Relaxed structures: GeSiO4

The amount of Al in GeSiO4 was varied, by putting it in place of one Si atom in cells of 36 and 24 atoms. In each cell the atoms and the lattice relaxed.

GeSiO4 (Cc), relaxed in PBE (Quantum ESPRESSO):
{"group": "Cc", "cell": {"a": 11.639, "b": 8.477, "c": 5.14, "beta": 115.28}, "sites": [["Ge", "4a", 0.3509, 0.1092, 0.6171], ["O", "4a", 0.0063, 0.3218, 0.211], ["O", "4a", 0.1708, 0.4589, 0.7004], ["O", "4a", 0.2501, 0.2577, 0.41], ["O", "4a", 0.3226, 0.0703, 0.9223], ["Si", "4a", 0.1494, 0.3958, 0.3837]]}

Al substituting for Si in GeSiO4 (Cc), 16.7% Al, spin-polarized, relaxed in PBE (Quantum ESPRESSO):
36
Lattice="0.0305 -8.5591 -0.0067 1.0537 4.2829 9.2999 -8.3598 4.3132 4.5287" pbc="T T T"
O -0.603 -5.79 1.416
Ge -3.159 -3.332 2.646
O -4.318 -2.031 2.615
O -3.922 -4.793 3.312
O -1.818 -2.769 3.63
Si -0.39 -3.404 4.171
Si -6.366 0.874 4.153
O -5.635 2.099 4.929
O 0.348 -2.204 4.988
Ge -4.516 3.433 4.958
O -0.654 -4.646 5.154
O -6.617 -0.35 5.208
O -5.215 -3.633 5.592
O -3.267 2.969 6.1
Si -7.542 -0.832 6.463
Al -1.602 3.398 6.534
Ge -5.615 -3.282 7.284
O -6.779 -1.987 7.323
O -7.827 0.452 7.425
Ge 0.288 0.842 7.385
O -0.941 2.049 7.4
O -1.916 -3.855 7.664
O -0.331 -0.695 8.041
O -6.257 3.764 7.965
O -4.22 -2.686 8.203
Si -2.865 -3.338 8.875
Ge -6.819 3.365 9.595
O -2.096 -2.204 9.75
Ge -0.877 -0.948 9.698
O -3.276 4.003 9.89
O -1.584 0.56 10.303
O -7.516 4.847 10.261
O -5.52 2.762 10.629
Si -4.107 3.409 11.157
O -4.391 4.612 12.224
O -6.738 5.743 12.91

Al substituting for Si in GeSiO4 (Cc), 25% Al, spin-polarized, relaxed in PBE (Quantum ESPRESSO):
24
Lattice="5.9285 -4.3267 0.0903 5.8936 4.2775 0.0828 1.0553 4.2893 9.3949" pbc="T T T"
Ge 3.867 -0.913 0.41
O 8.558 2.101 0.439
O 7.71 -0.386 0.702
O 3.172 0.543 1.15
O 5.189 -1.463 1.4
Al 6.743 -0.938 2.048
Ge 2.732 0.859 2.839
O 1.503 2.065 2.858
O 6.43 0.349 3.199
O 8.065 3.605 3.63
O 4.125 1.507 3.732
Si 5.495 0.882 4.401
O 6.233 2.051 5.261
Ge 7.44 3.314 5.255
O 5.114 -0.332 5.422
O 6.706 4.822 5.842
O 8.732 2.763 6.325
Si 10.174 3.403 6.791
Ge 6.161 5.202 7.479
O 11.014 2.246 7.562
O 9.914 4.653 7.809
O 5.35 3.769 8.131
O 7.504 5.657 8.52
Si 8.964 5.118 9.055
